Relaxed structures: CrN

The amount of Hf in CrN was varied, by putting it in place of one Cr atom in cells of 32, 16 and 8 atoms. In each cell the atoms and the lattice relaxed.

Hf substituting for Cr in CrN (Fm-3m), 6.25% Hf, spin-polarized, not the ground state, relaxed in PBEsol (VASP):
{"group": "Im-3m", "cell": {"a": 8.198}, "sites": [["Cr", "6b", 0, 0, 0.5], ["Cr", "24h", 0, 0.2556, 0.2556], ["Hf", "2a", 0, 0, 0], ["N", "8c", 0.25, 0.25, 0.25], ["N", "12d", 0, 0.25, 0.5], ["N", "12e", 0, 0, 0.2595]]}

Hf substituting for Cr in CrN (Fm-3m), 6.25% Hf, spin-polarized, not the ground state, relaxed in LDA (our DFT code) (doubtful):
{"group": "Im-3m", "cell": {"a": 8.07}, "sites": [["Cr", "6b", 0, 0, 0.5], ["Cr", "24h", 0, 0.2573, 0.2573], ["Hf", "2a", 0, 0, 0], ["N", "8c", 0.25, 0.25, 0.25], ["N", "12d", 0, 0.25, 0.5], ["N", "12e", 0, 0, 0.2609]]}

Hf substituting for Cr in CrN (Fm-3m), 6.25% Hf, spin-polarized, not the ground state, relaxed in r2SCAN (our DFT code) (doubtful):
{"group": "Im-3m", "cell": {"a": 8.422}, "sites": [["Cr", "6b", 0, 0, 0.5], ["Cr", "24h", 0, 0.252, 0.252], ["Hf", "2a", 0, 0, 0], ["N", "8c", 0.25, 0.25, 0.25], ["N", "12d", 0, 0.25, 0.5], ["N", "12e", 0, 0, 0.2566]]}

Hf substituting for Cr in CrN (Fm-3m), 6.25% Hf, spin-polarized, not the ground state, relaxed in HSE06 (our DFT code) (doubtful):
{"group": "Im-3m", "cell": {"a": 8.396}, "sites": [["Cr", "6b", 0, 0, 0.5], ["Cr", "24h", 0, 0.252, 0.252], ["Hf", "2a", 0, 0, 0], ["N", "8c", 0.25, 0.25, 0.25], ["N", "12d", 0, 0.25, 0.5], ["N", "12e", 0, 0, 0.2566]]}

Hf substituting for Cr in CrN (Fm-3m), 12.5% Hf, spin-polarized, not the ground state, relaxed in PBEsol (VASP) (doubtful):
{"group": "Fm-3m", "cell": {"a": 8.308}, "sites": [["Cr", "4b", 0, 0, 0.5], ["Cr", "24d", 0, 0.25, 0.25], ["Hf", "4a", 0, 0, 0], ["N", "8c", 0.25, 0.25, 0.25], ["N", "24e", 0, 0, 0.2574]]}

Hf substituting for Cr in CrN (Fm-3m), 12.5% Hf, spin-polarized, not the ground state, relaxed in LDA (our DFT code) (doubtful):
{"group": "Fm-3m", "cell": {"a": 8.182}, "sites": [["Cr", "4b", 0, 0, 0.5], ["Cr", "24d", 0, 0.25, 0.25], ["Hf", "4a", 0, 0, 0], ["N", "8c", 0.25, 0.25, 0.25], ["N", "24e", 0, 0, 0.259]]}

Hf substituting for Cr in CrN (Fm-3m), 12.5% Hf, spin-polarized, not the ground state, relaxed in r2SCAN (our DFT code) (doubtful):
{"group": "Fm-3m", "cell": {"a": 8.459}, "sites": [["Cr", "4b", 0, 0, 0.5], ["Cr", "24d", 0, 0.25, 0.25], ["Hf", "4a", 0, 0, 0], ["N", "8c", 0.25, 0.25, 0.25], ["N", "24e", 0, 0, 0.256]]}

Hf substituting for Cr in CrN (Fm-3m), 12.5% Hf, spin-polarized, not the ground state, relaxed in HSE06 (our DFT code) (doubtful):
{"group": "Fm-3m", "cell": {"a": 8.434}, "sites": [["Cr", "4b", 0, 0, 0.5], ["Cr", "24d", 0, 0.25, 0.25], ["Hf", "4a", 0, 0, 0], ["N", "8c", 0.25, 0.25, 0.25], ["N", "24e", 0, 0, 0.256]]}

Hf substituting for Cr in CrN (Fm-3m), 25% Hf, spin-polarized, not the ground state, relaxed in PBEsol (VASP):
{"group": "Pm-3m", "cell": {"a": 4.242}, "sites": [["Cr", "3c", 0, 0.5, 0.5], ["Hf", "1a", 0, 0, 0], ["N", "1b", 0.5, 0.5, 0.5], ["N", "3d", 0, 0, 0.5]]}

Hf substituting for Cr in CrN (Fm-3m), 25% Hf, spin-polarized, not the ground state, relaxed in LDA (our DFT code):
{"group": "Pm-3m", "cell": {"a": 4.194}, "sites": [["Cr", "3c", 0, 0.5, 0.5], ["Hf", "1a", 0, 0, 0], ["N", "1b", 0.5, 0.5, 0.5], ["N", "3d", 0, 0, 0.5]]}

Hf substituting for Cr in CrN (Fm-3m), 25% Hf, spin-polarized, not the ground state, relaxed in r2SCAN (our DFT code):
{"group": "Pm-3m", "cell": {"a": 4.292}, "sites": [["Cr", "3c", 0, 0.5, 0.5], ["Hf", "1a", 0, 0, 0], ["N", "1b", 0.5, 0.5, 0.5], ["N", "3d", 0, 0, 0.5]]}

Hf substituting for Cr in CrN (Fm-3m), 25% Hf, spin-polarized, not the ground state, relaxed in HSE06 (our DFT code):
{"group": "Pm-3m", "cell": {"a": 4.284}, "sites": [["Cr", "3c", 0, 0.5, 0.5], ["Hf", "1a", 0, 0, 0], ["N", "1b", 0.5, 0.5, 0.5], ["N", "3d", 0, 0, 0.5]]}
